Relaxed structures: WMoS2Se2

Sheets with different numbers of (001) layers were taken from layered WMoS2Se2, stacked as in the bulk. Indices refer to the conventional cell of the ordered crystal (Pm). On the hexagonal axes of the simpler crystal in which Mo and W aren't told apart, (001) is of the type {0001}. Each sheet stands free in vacuum, and its atoms and in-plane lattice relaxed.

WMoS2Se2 (Pm), relaxed in r2SCAN+D3(BJ) (VASP):
{"group": "Pm", "cell": {"a": 5.608, "b": 3.237, "c": 6.601, "beta": 106.45}, "sites": [["Mo", "1a", 0.9976, 0, 0.9893], ["S", "1a", 0.5823, 0, 0.7487], ["S", "1b", 0.0835, 0.5, 0.7485], ["Se", "1a", 0.7521, 0, 0.2561], ["Se", "1b", 0.2523, 0.5, 0.2568], ["W", "1b", 0.4949, 0.5, 0.9884]]}

WMoS2Se2 (Pm), relaxed in rev-vdW-DF2 (Quantum ESPRESSO):
{"group": "Pm", "cell": {"a": 5.61, "b": 3.239, "c": 6.609, "beta": 106.44}, "sites": [["Mo", "1a", 0.9973, 0, 0.9891], ["S", "1a", 0.5819, 0, 0.7463], ["S", "1b", 0.0824, 0.5, 0.7465], ["Se", "1a", 0.7532, 0, 0.2586], ["Se", "1b", 0.2527, 0.5, 0.259], ["W", "1b", 0.495, 0.5, 0.9882]]}

WMoS2Se2 (Pm), relaxed in r2SCAN+rVV10 (VASP):
{"group": "Pm", "cell": {"a": 5.617, "b": 3.242, "c": 6.648, "beta": 106.36}, "sites": [["Mo", "1a", 0.9976, 0, 0.9894], ["S", "1a", 0.5827, 0, 0.7502], ["S", "1b", 0.084, 0.5, 0.75], ["Se", "1a", 0.7516, 0, 0.2545], ["Se", "1b", 0.2519, 0.5, 0.2553], ["W", "1b", 0.4949, 0.5, 0.9884]]}

A sheet of WMoS2Se2 (Pm), 1 layer, relaxed in r2SCAN+D3(BJ) (VASP):
6
Lattice="3.237 0 0 0 5.6083 0 0 0 16.2532" pbc="T T F"
Se 1.618 0.935 6.516
Se 0 3.739 6.521
Mo 0 0.006 8.21
W 1.618 2.797 8.218
S 1.618 0.938 9.739
S 0 3.735 9.739

A sheet of WMoS2Se2 (Pm), 1 layer, relaxed in rev-vdW-DF2 (Quantum ESPRESSO):
6
Lattice="3.233 0 0 0 5.601 0 0 0 16.2532" pbc="T T F"
Se 1.616 0.932 6.502
Se 0 3.736 6.505
Mo 0 0.005 8.211
W 1.616 2.795 8.219
S 1.616 0.934 9.753
S 0 3.733 9.754

A sheet of WMoS2Se2 (Pm), 1 layer, relaxed in r2SCAN+rVV10 (VASP):
6
Lattice="3.2387 0 0 0 5.6115 0 0 0 16.2532" pbc="T T F"
Se 1.619 0.936 6.515
Se 0 3.741 6.52
Mo 0 0.006 8.21
W 1.619 2.799 8.218
S 1.619 0.939 9.74
S 0 3.738 9.739

A sheet of WMoS2Se2 (Pm), 2 layers, relaxed in r2SCAN+D3(BJ) (VASP):
12
Lattice="3.2365 0 0 0 5.6074 0 0 0 22.5828" pbc="T T F"
Se 1.618 0.935 6.487
Se 0 3.738 6.492
Mo 0 0.006 8.18
W 1.618 2.796 8.189
S 1.618 0.938 9.709
S 0 3.735 9.708
Se 1.618 2.804 12.877
Se 0 5.607 12.882
Mo 0 1.875 14.569
W 1.618 4.665 14.577
S 1.618 2.807 16.098
S 0 5.603 16.098

A sheet of WMoS2Se2 (Pm), 2 layers, relaxed in rev-vdW-DF2 (Quantum ESPRESSO):
12
Lattice="3.2352 0 0 0 5.6048 0 0 0 22.5828" pbc="T T F"
Se 1.618 0.933 6.469
Se 0 3.738 6.472
Mo 0 0.005 8.177
W 1.618 2.796 8.186
S 1.618 0.935 9.72
S 0 3.736 9.721
Se 0 0.002 12.868
Se 1.618 2.801 12.865
Mo 0 1.873 14.574
W 1.618 4.664 14.582
S 1.618 2.803 16.115
S 0 5.604 16.117

A sheet of WMoS2Se2 (Pm), 2 layers, relaxed in r2SCAN+rVV10 (VASP):
12
Lattice="3.24 0 0 0 5.6136 0 0 0 22.5828" pbc="T T F"
Se 1.62 0.936 6.464
Se 0 3.742 6.469
Mo 0 0.007 8.158
W 1.62 2.8 8.167
S 1.62 0.939 9.689
S 0 3.739 9.688
Se 1.62 2.806 12.897
Se 0 5.613 12.902
Mo 0 1.877 14.592
W 1.62 4.67 14.599
S 1.62 2.81 16.121
S 0 5.609 16.12
